Relaxed structures: WMo2O8

Biaxial strain was applied to WMo2O8 in the (0001) plane. Positive strain is tensile. Indices refer to the conventional cell of the ordered crystal (P-3m1). The atoms and the rest of the lattice relaxed, so that the only stress is the imposed one.

WMo2O8 (P-3m1), relaxed in rVV10 (our DFT code):
{"group": "P-3m1", "cell": {"a": 5.712, "c": 6.074}, "sites": [["Mo", "2d", "1/3", "2/3", 0.2995], ["O", "2d", "1/3", "2/3", 0.5847], ["O", "6i", 0.162, 0.324, 0.1833], ["W", "1a", 0, 0, 0]]}

WMo2O8 (P-3m1), relaxed in vdW-DF-cx (SIESTA):
{"group": "P-3m1", "cell": {"a": 5.717, "c": 5.668}, "sites": [["Mo", "2d", "1/3", "2/3", 0.3099], ["O", "2d", "1/3", "2/3", 0.615], ["O", "6i", 0.1613, 0.3226, 0.1928], ["W", "1a", 0, 0, 0]]}

WMo2O8 (P-3m1), -3% biaxial strain in the (0001) plane, relaxed in r2SCAN+rVV10 (our DFT code):
{"group": "P-3m1", "cell": {"a": 5.467, "c": 6.351}, "sites": [["Mo", "2d", "1/3", "2/3", 0.303], ["O", "2d", "1/3", "2/3", 0.5741], ["O", "6i", 0.1619, 0.3238, 0.1797], ["W", "1a", 0, 0, 0]]}

WMo2O8 (P-3m1), -3% biaxial strain in the (0001) plane, relaxed in rVV10 (our DFT code):
{"group": "P-3m1", "cell": {"a": 5.54, "c": 6.412}, "sites": [["Mo", "2d", "1/3", "2/3", 0.3032], ["O", "2d", "1/3", "2/3", 0.5748], ["O", "6i", 0.1619, 0.3238, 0.1803], ["W", "1a", 0, 0, 0]]}

WMo2O8 (P-3m1), -3% biaxial strain in the (0001) plane, relaxed in vdW-DF-cx (SIESTA):
{"group": "P-3m1", "cell": {"a": 5.549, "c": 6.144}, "sites": [["Mo", "2d", "1/3", "2/3", 0.3076], ["O", "2d", "1/3", "2/3", 0.5905], ["O", "6i", 0.1614, 0.3229, 0.1846], ["W", "1a", 0, 0, 0]]}

WMo2O8 (P-3m1), -1.5% biaxial strain in the (0001) plane, relaxed in r2SCAN+rVV10 (our DFT code):
{"group": "P-3m1", "cell": {"a": 5.552, "c": 6.199}, "sites": [["Mo", "2d", "1/3", "2/3", 0.3006], ["O", "2d", "1/3", "2/3", 0.5775], ["O", "6i", 0.1619, 0.3237, 0.1807], ["W", "1a", 0, 0, 0]]}

WMo2O8 (P-3m1), -1.5% biaxial strain in the (0001) plane, relaxed in rVV10 (our DFT code):
{"group": "P-3m1", "cell": {"a": 5.626, "c": 6.255}, "sites": [["Mo", "2d", "1/3", "2/3", 0.301], ["O", "2d", "1/3", "2/3", 0.5786], ["O", "6i", 0.1619, 0.3239, 0.1815], ["W", "1a", 0, 0, 0]]}

WMo2O8 (P-3m1), -1.5% biaxial strain in the (0001) plane, relaxed in vdW-DF-cx (SIESTA):
{"group": "P-3m1", "cell": {"a": 5.635, "c": 5.935}, "sites": [["Mo", "2d", "1/3", "2/3", 0.3073], ["O", "2d", "1/3", "2/3", 0.5994], ["O", "6i", 0.1614, 0.3227, 0.1875], ["W", "1a", 0, 0, 0]]}

WMo2O8 (P-3m1), +1.5% biaxial strain in the (0001) plane, relaxed in r2SCAN+rVV10 (our DFT code):
{"group": "P-3m1", "cell": {"a": 5.721, "c": 5.806}, "sites": [["Mo", "2d", "1/3", "2/3", 0.2987], ["O", "2d", "1/3", "2/3", 0.593], ["O", "6i", 0.162, 0.3241, 0.1854], ["W", "1a", 0, 0, 0]]}

WMo2O8 (P-3m1), +1.5% biaxial strain in the (0001) plane, relaxed in rVV10 (our DFT code):
{"group": "P-3m1", "cell": {"a": 5.797, "c": 5.858}, "sites": [["Mo", "2d", "1/3", "2/3", 0.2993], ["O", "2d", "1/3", "2/3", 0.5944], ["O", "6i", 0.1622, 0.3243, 0.1861], ["W", "1a", 0, 0, 0]]}

WMo2O8 (P-3m1), +1.5% biaxial strain in the (0001) plane, relaxed in vdW-DF-cx (SIESTA) (doubtful: it relaxed to a cell whose proportions differ from the given one's by over 8%):
{"group": "P-3m1", "cell": {"a": 5.807, "c": 5.3}, "sites": [["Mo", "2d", "1/3", "2/3", 0.316], ["O", "2d", "1/3", "2/3", 0.6417], ["O", "6i", 0.1612, 0.3224, 0.2019], ["W", "1a", 0, 0, 0]]}

WMo2O8 (P-3m1), +3% biaxial strain in the (0001) plane, relaxed in r2SCAN+rVV10 (our DFT code):
{"group": "P-3m1", "cell": {"a": 5.806, "c": 5.496}, "sites": [["Mo", "2d", "1/3", "2/3", 0.3024], ["O", "2d", "1/3", "2/3", 0.6127], ["O", "6i", 0.1621, 0.3243, 0.1916], ["W", "1a", 0, 0, 0]]}

WMo2O8 (P-3m1), +3% biaxial strain in the (0001) plane, relaxed in rVV10 (our DFT code):
{"group": "P-3m1", "cell": {"a": 5.883, "c": 5.57}, "sites": [["Mo", "2d", "1/3", "2/3", 0.3022], ["O", "2d", "1/3", "2/3", 0.6121], ["O", "6i", 0.1623, 0.3247, 0.1915], ["W", "1a", 0, 0, 0]]}

WMo2O8 (P-3m1), +3% biaxial strain in the (0001) plane, relaxed in vdW-DF-cx (SIESTA) (doubtful: it relaxed to a cell whose proportions differ from the given one's by over 8%):
{"group": "P-3m1", "cell": {"a": 5.892, "c": 4.721}, "sites": [["Mo", "2d", "1/3", "2/3", 0.332], ["O", "2d", "1/3", "2/3", 0.6984], ["O", "6i", 0.1607, 0.3214, 0.2218], ["W", "1a", 0, 0, 0]]}

WMo2O8 (P-3m1), +3% biaxial strain in the (0001) plane, other dimensions held, relaxed in r2SCAN+rVV10 (our DFT code):
{"group": "P-3m1", "cell": {"a": 5.806, "c": 6.024}, "sites": [["Mo", "2d", "1/3", "2/3", 0.282], ["O", "2d", "1/3", "2/3", 0.5648], ["O", "6i", 0.1626, 0.3253, 0.1757], ["W", "1a", 0, 0, 0]]}

WMo2O8 (P-3m1), +3% biaxial strain in the (0001) plane, other dimensions held, relaxed in rVV10 (our DFT code):
{"group": "P-3m1", "cell": {"a": 5.883, "c": 6.073}, "sites": [["Mo", "2d", "1/3", "2/3", 0.2828], ["O", "2d", "1/3", "2/3", 0.5668], ["O", "6i", 0.1628, 0.3255, 0.1766], ["W", "1a", 0, 0, 0]]}

WMo2O8 (P-3m1), +3% biaxial strain in the (0001) plane, other dimensions held, relaxed in vdW-DF-cx (SIESTA) (doubtful: it relaxed to a cell whose proportions differ from the given one's by over 8%):
{"group": "P-3m1", "cell": {"a": 5.892, "c": 5.643}, "sites": [["Mo", "2d", "1/3", "2/3", 0.2923], ["O", "2d", "1/3", "2/3", 0.5979], ["O", "6i", 0.1622, 0.3245, 0.186], ["W", "1a", 0, 0, 0]]}
